Relaxed structures: La2Sb

One point defect at a time was put into La2Sb: Sb vacancy; La vacancy (8-fold site); H interstitial. The perfect cell has 30 atoms. Its lattice was held, and the atoms relaxed.

A neutral Sb vacancy in La2Sb (I4/mmm), 30-atom cell, relaxed in PBEsol (VASP):
{"group": "I4", "cell": {"a": 10.225, "c": 18.011}, "sites": [["La", "2a", 0, 0, 0.0827], ["La", "2a", 0, 0, 0.7196], ["La", "4b", 0, 0.5, 0.3995], ["La", "8c", 0.0995, 0.2994, 0.579], ["La", "8c", 0.1011, 0.8006, 0.9], ["La", "8c", 0.1011, 0.3016, 0.2209], ["La", "8c", 0.1019, 0.7947, 0.4006], ["Sb", "2a", 0, 0, 0.5352], ["Sb", "8c", 0.0989, 0.2988, 0.038], ["Sb", "8c", 0.0998, 0.3006, 0.7617]]}

A neutral La vacancy (8-fold site) in La2Sb (I4/mmm), 30-atom cell, relaxed in PBEsol (VASP):
{"group": "C2/m", "cell": {"a": 14.46, "b": 18.011, "c": 10.225, "beta": 135.0}, "sites": [["La", "2d", 0, 0.5, 0.5], ["La", "4g", 0, 0.1813, 0], ["La", "4i", 0.0835, 0.5, 0.8844], ["La", "4i", 0.0953, 0, 0.8355], ["La", "4i", 0.1733, 0, 0.2568], ["La", "4i", 0.2408, 0.5, 0.3213], ["La", "8j", 0.103, 0.3245, 0.4056], ["La", "8j", 0.1963, 0.1811, 0.7906], ["Sb", "4g", 0, 0.3647, 0], ["Sb", "8j", 0.1001, 0.1442, 0.3941], ["Sb", "8j", 0.2044, 0.3656, 0.8116]]}

A neutral H interstitial in La2Sb (I4/mmm), 30-atom cell, relaxed in PBEsol (VASP):
{"group": "I-4", "cell": {"a": 10.225, "c": 18.011}, "sites": [["H", "2c", 0, 0.5, 0.25], ["La", "4e", 0, 0, 0.3203], ["La", "4f", 0, 0.5, 0.5008], ["La", "8g", 0.0953, 0.3091, 0.182], ["La", "8g", 0.0984, 0.7999, 0.4992], ["La", "8g", 0.0993, 0.301, 0.8202], ["La", "8g", 0.1025, 0.8043, 0.9995], ["Sb", "4e", 0, 0, 0.1384], ["Sb", "8g", 0.1028, 0.2988, 0.6374], ["Sb", "8g", 0.1038, 0.2954, 0.3659]]}
